AlHfNbO6 (P-31c)

AlHfNbO6 was derived from LaHfNbO6 (P-31c) by replacing La by Al.

How was it computed?
The geometry is from r2SCAN (our DFT code, 500 eV cutoff) under symmetry constraints. Single-point runs followed with the hybrid HSE06 (our DFT code). Values from PBEsol (our DFT code) follow a separate relaxation.

Computing times, on virtual CPUs of a shared AMD EPYC server
Method | k-points | One run
r2SCAN (our DFT code) | 5×5×2 | 31 s on 1 CPU
PBEsol (our DFT code) | 5×5×2 | 16 s on 1 CPU
mBJ (VASP) | 5×5×2 | not given
HSE06 (our DFT code) | 3×3×1 | 21 s on 1 CPU
DD-RSH-CAM (our DFT code) | 3×3×1 | 30 s on 1 CPU
HSE06+BSE (VASP) | 5×5×2 | not given
One run is the wall time to compute the 18-atom cell from scratch, at fixed geometry with those k-points, plus any analysis of its bands, orbitals and charges, which differs between methods. One run of DD-RSH-CAM (our DFT code) leaves out the run for its permittivity. The time of a method with +BSE in its name includes its semilocal bands and screening, but not the run whose gap it borrows.

A static permittivity above about 25 can be sensitive to the pseudopotential for Hf. Programs then differ by 10 to 40%, and two that agree can share an error.

Where are the atoms?
The crystal is trigonal (P-31c). Its primitive cell in extended XYZ format, in Å:
18
Lattice="-2.568 4.4479 0 -2.568 -4.4479 0 0 0 8.5394" pbc="T T T"
O -0.885 -1.41 5.341
O -4.251 1.41 3.198
O -3.473 -0.061 5.341
O -1.663 0.061 3.198
O -3.347 -2.977 5.341
O -1.789 2.977 3.198
O -4.251 -1.41 7.468
O -0.885 1.41 1.072
O -1.663 -0.061 7.468
O -3.473 0.061 1.072
O -1.789 -2.977 7.468
O -3.347 2.977 1.072
Nb -2.568 1.483 2.135
Nb -2.568 -1.483 6.405
Al 0 0 0
Al 0 0 4.27
Hf -2.568 -1.483 2.135
Hf -2.568 1.483 6.405

What does the calculation predict?
Property | r2SCAN | HSE06 | PBEsol
Band gap (eV) | 2.85 | 3.83 | 2.39
Formation energy (eV/atom) | −3.099 | n/a | −2.908
Volume per atom (Å³) | 10.84 | n/a | 10.79
Mean static permittivity | 39.9 | n/a | 38.8

In r2SCAN the gap is indirect; the valence edge is mainly O p. The hybrid DD-RSH-CAM in our DFT code disagrees on the band gap, giving 4.93 eV. Excitons were added by the Bethe-Salpeter equation (HSE06+BSE, in VASP), on r2SCAN bands moved rigidly to the gap of HSE06. In tests, such excitons' binding energies lay 10 to 90% above those of published calculations. The ions are held still. In a polar crystal their screening weakens the real binding, at times severalfold if it is well under 1 eV. The equation's k-mesh and limited bands can put its refractive index 5% off, or 10% near the absorption edge. HSE06's gap is often 1 to 3 eV too narrow in a wide-gap crystal, and about 1 eV in a thin film, which puts the excitons too low by as much, and an index up to 15% too high. In HSE06+BSE, the lowest direct exciton's binding energy is 0.80 eV and the mean refractive index at 589 nm is 2.30. The binding energy counts from the smallest direct gap, and that exciton is dark or weak.

What is known of its stability?
At 0 K, r2SCAN finds it unstable, with imaginary vibration at the zone centre (down to 46i cm⁻¹).